Relaxed structures: TaAl2

In TaAl2, every Ta atom was replaced by Ni, Mo or Hf. Each began in the structure of TaAl2, and the atoms and the lattice relaxed within its symmetry.

TaAl2 (Cmmm), relaxed in BLYP (SIESTA):
{"group": "Cmmm", "cell": {"a": 3.996, "b": 12.611, "c": 4.03}, "sites": [["Al", "2a", 0, 0, 0], ["Al", "2c", 0, 0.5, 0.5], ["Al", "4j", 0, 0.1764, 0.5], ["Ta", "4i", 0, 0.3481, 0]]}

NiAl2 (Cmmm), relaxed in r2SCAN (our DFT code):
{"group": "Cmmm", "cell": {"a": 3.858, "b": 11.446, "c": 3.539}, "sites": [["Al", "2a", 0, 0, 0], ["Al", "2c", 0, 0.5, 0.5], ["Al", "4j", 0, 0.1747, 0.5], ["Ni", "4i", 0, 0.3404, 0]]}

NiAl2 (Cmmm), relaxed in PBEsol (our DFT code):
{"group": "Cmmm", "cell": {"a": 3.859, "b": 11.449, "c": 3.542}, "sites": [["Al", "2a", 0, 0, 0], ["Al", "2c", 0, 0.5, 0.5], ["Al", "4j", 0, 0.1749, 0.5], ["Ni", "4i", 0, 0.3399, 0]]}

NiAl2 (Cmmm), relaxed in HSE06 (our DFT code):
{"group": "Cmmm", "cell": {"a": 3.88, "b": 11.499, "c": 3.529}, "sites": [["Al", "2a", 0, 0, 0], ["Al", "2c", 0, 0.5, 0.5], ["Al", "4j", 0, 0.1753, 0.5], ["Ni", "4i", 0, 0.3424, 0]]}

HfAl2 (Cmmm), relaxed in PBEsol (our DFT code):
{"group": "Cmmm", "cell": {"a": 4.009, "b": 12.553, "c": 4.119}, "sites": [["Al", "2a", 0, 0, 0], ["Al", "2c", 0, 0.5, 0.5], ["Al", "4j", 0, 0.1726, 0.5], ["Hf", "4i", 0, 0.345, 0]]}

HfAl2 (Cmmm), relaxed in HSE06 (our DFT code):
{"group": "Cmmm", "cell": {"a": 4.032, "b": 12.627, "c": 4.146}, "sites": [["Al", "2a", 0, 0, 0], ["Al", "2c", 0, 0.5, 0.5], ["Al", "4j", 0, 0.1729, 0.5], ["Hf", "4i", 0, 0.3455, 0]]}

HfAl2 (Cmmm), relaxed in BLYP (SIESTA):
{"group": "Cmmm", "cell": {"a": 4.099, "b": 12.852, "c": 4.221}, "sites": [["Al", "2a", 0, 0, 0], ["Al", "2c", 0, 0.5, 0.5], ["Al", "4j", 0, 0.1743, 0.5], ["Hf", "4i", 0, 0.3456, 0]]}

MoAl2 (Cmmm), held on the lattice of TaAl2, relaxed in r2SCAN (our DFT code):
{"group": "Cmmm", "cell": {"a": 3.912, "b": 12.303, "c": 3.969}, "sites": [["Al", "2a", 0, 0, 0], ["Al", "2c", 0, 0.5, 0.5], ["Al", "4j", 0, 0.176, 0.5], ["Mo", "4i", 0, 0.3518, 0]]}

MoAl2 (Cmmm), held on the lattice of TaAl2, relaxed in PBEsol (our DFT code):
{"group": "Cmmm", "cell": {"a": 3.901, "b": 12.253, "c": 3.97}, "sites": [["Al", "2a", 0, 0, 0], ["Al", "2c", 0, 0.5, 0.5], ["Al", "4j", 0, 0.1765, 0.5], ["Mo", "4i", 0, 0.3517, 0]]}

MoAl2 (Cmmm), held on the lattice of TaAl2, relaxed in HSE06 (our DFT code):
{"group": "Cmmm", "cell": {"a": 3.909, "b": 12.408, "c": 3.948}, "sites": [["Al", "2a", 0, 0, 0], ["Al", "2c", 0, 0.5, 0.5], ["Al", "4j", 0, 0.1767, 0.5], ["Mo", "4i", 0, 0.3536, 0]]}
